Trigonal ScTiAl2O6 from first principles

This crystal was derived from ScAlO3 (R3c; itself made from Al2O3 by substitution) by replacing 50% of the Sc by Ti in an ordered pattern.

Method
We optimised the atoms and lattice with plane-wave PBEsol in Quantum ESPRESSO, keeping the symmetry. For comparison we relaxed it with the machine-learned potential MACE-MPA-0.

Computing times, on virtual CPUs of a shared server
Method | k-points | One run
PBEsol (Quantum ESPRESSO) | 8×8×8 | 2.4 min on 6 CPUs
LAK (VASP) | 8×8×8 | not given
MACE-MPA-0 | n/a | under 1 s on 1 CPU
One run is the wall time to compute the 10-atom cell from scratch, at fixed geometry with those k-points, plus any analysis of its bands, orbitals and charges, which differs between methods.

PBEsol often misses the gap of magnetic compounds like this one. The spins were started parallel, and another order may lie lower.

Structure
The crystal is trigonal (R3). Its primitive cell in POSCAR format:
ScTiAl2O6
1.0
2.5089 1.4485 4.4251
-2.5089 1.4485 4.4251
0 -2.897 4.4251
O Al Ti Sc
6 2 1 1
Direct
0.209 0.9808 0.568
0.4687 0.7215 0.0716
0.568 0.209 0.9808
0.9808 0.568 0.209
0.0716 0.4687 0.7215
0.7215 0.0716 0.4687
0.3523 0.3523 0.3523
0.8494 0.8494 0.8494
0.1429 0.1429 0.1429
0.6358 0.6358 0.6358

Properties
Property | Method and value
Formation energy (eV/atom) | PBEsol gives −3.113, MACE-MPA-0 gives −3.189
Spin moment per atom (μB) | PBEsol gives 0.10
Volume per atom (Å³) | PBEsol gives 9.65, MACE-MPA-0 gives 9.78
Bulk modulus (GPa) | MACE-MPA-0 gives 184

It has no band gap in PBEsol, and the states at the Fermi level are mainly Ti d.

Stability
At 0 K, MACE-MPA-0 finds no imaginary vibration in a supercell of 80 atoms. Its PBEsol energy of mixing from ScAlO3 and TiAlO3 in the R3c structure is +19 meV/atom.